CaNb2In4 (I4/mmm)

This crystal was modelled from CaTi2Ga4 (I4/mmm) by replacing Ga by In, then replacing Ti by Nb.

How was it computed?
r2SCAN: meta-GGA DFT (our DFT code), gave the structure
HSE06: hybrid DFT (our DFT code), relaxed for itself
PBEsol: plane-wave DFT (our DFT code), relaxed for itself
PET-OMat-S: machine-learned potential, relaxed for itself

Computing times, on virtual CPUs of a shared AMD EPYC server
Method | k-points | One run
r2SCAN (our DFT code) | 8×8×8 | 52 s on 1 CPU
r2SCAN (VASP) | 8×8×8 | not given
PBEsol (our DFT code) | 8×8×8 | 34 s on 1 CPU
OFR2 (VASP) | 8×8×8 | not given
r2SCAN+rVV10 (our DFT code) | 8×8×8 | 31 s on 1 CPU
HSE06 (our DFT code) | 7×7×7 | 37 s on 8 CPUs
HISS (our DFT code) | 7×7×7 | 38 s on 8 CPUs
PET-OMat-S | n/a | under 1 s on 1 CPU
PBEsol+DMFT (w2dynamics) | 8×8×8 | not given
One run is the wall time to compute the 7-atom cell from scratch, at fixed geometry with those k-points, plus any analysis of its bands, orbitals and charges, which differs between methods. DMFT's k-points and times are for primitive cells, which can have fewer atoms, and one run covers its bands and all the iterations of its loop.

HSE06 tends to make a metal's bands too wide and its moments too large, so a GGA is often nearer to measurement. The density of states is a broadened average over interpolated bands, and can be 20% or more from the value at the Fermi level itself.

Where are the atoms?
Tetragonal, I4/mmm (No. 139), with a = 7.355 Å, c = 5.767 Å
Ca 2a (0, 0, 0)
Nb 4d (0, 1/2, 1/4)
In 8h (0.295, 0.295, 0)

What does the calculation predict?
Property | r2SCAN | HSE06 | PBEsol | PET-OMat-S
Formation energy (eV/atom) | −0.235 | −0.205 | −0.173 | −0.129
Volume per atom (Å³) | 22.28 | 22.19 | 21.67 | 22.67
Bulk modulus (GPa) | 92 | 94 | 94 | 77
Density of states at E_F (states/eV per atom) | 0.55 | 0.35 | 0.67 | n/a
Shear modulus (GPa) | 52 | 57 | 52 | 43
Debye temperature from elasticity (K) | 315 | 329 | 313 | 287
Highest phonon at Γ (cm⁻¹) | n/a | 216 | 212 | 209

It has no band gap in r2SCAN, and the states at the Fermi level are mainly Nb d. It has none in HSE06 or HISS either. Dynamical mean-field theory (PBEsol+DMFT in w2dynamics; U = 3 eV and J = 0.48 eV on Nb d) describes the paramagnet at 600 K. Such results depend on U and J. The paramagnet is a Fermi liquid. It has a mass enhancement of 1.2 and no large unscreened d moment.

What is known of its stability?
At 0 K, PBEsol finds no imaginary vibration at the zone centre.